In3Ga4BN8 (P3m1)

The starting structure is that of InN (P6_3mc), with 1/2 of the In replaced by Ga and 1/8 of the In replaced by B in one ordered arrangement.

How was it computed?
VASP relaxed the cell in r2SCAN, with PBE PAW potentials (B, N, Ga_d, In_d), a 520 eV cutoff, Gaussian smearing of 0.02 eV. That geometry also served for the hybrid HSE06 (VASP).

Computing times, on virtual CPUs of a shared Intel Xeon server
Method | k-points | One run
r2SCAN (VASP) | 9×9×1 | 3 min on 2 CPUs
MS-PBEl (VASP) | 9×9×1 | 5.6 min on 1 CPU
HSE06 (VASP) | 5×5×1 | 5.3 min on 16 CPUs
One run is the wall time to compute the 16-atom cell from scratch, at fixed geometry with those k-points, plus any analysis of its bands, orbitals and charges, which differs between methods.

A machine-learned potential finds that this structure, once disturbed, distorts and gains at least 68 meV per atom.

Where are the atoms?
The crystal is trigonal, P3m1 (No. 156), with a = 3.259 Å, c = 21.421 Å. Its sites are B 1b (1/3, 2/3, 0.6371); N 1b (1/3, 2/3, 0.2068), 1a (0, 0, 0.0877), 1b (1/3, 2/3, 0.4916), 1a (0, 0, 0.3482), 1b (1/3, 2/3, 0.7064), 1a (0, 0, 0.6124), 1b (1/3, 2/3, 0.9673), 1a (0, 0, 0.8243); Ga 1b (1/3, 2/3, 0.1177), 1a (0, 0, 0.9974), 1a (0, 0, 0.5216), 1a (0, 0, 0.7351); In 1b (1/3, 2/3, 0.3908), 1a (0, 0, 0.2490), 1b (1/3, 2/3, 0.8666).

What does the calculation predict?
Band gap (eV): r2SCAN gives 0.63, HSE06 gives 1.40
Formation energy (eV/atom): r2SCAN gives −0.278
Volume per atom (Å³): r2SCAN gives 12.32
Harmonic-mean electron mass (m_e): r2SCAN gives 0.130

In r2SCAN the gap is direct; the valence edge is mainly N p. The tight-binding model GFN1-xTB disagrees on the volume per atom, giving 13.44 Å³.

What is known of its stability?
At 0 K, the machine-learned potential PET-OMAD-S finds it unstable, with imaginary vibration at the zone centre (down to 119i cm⁻¹).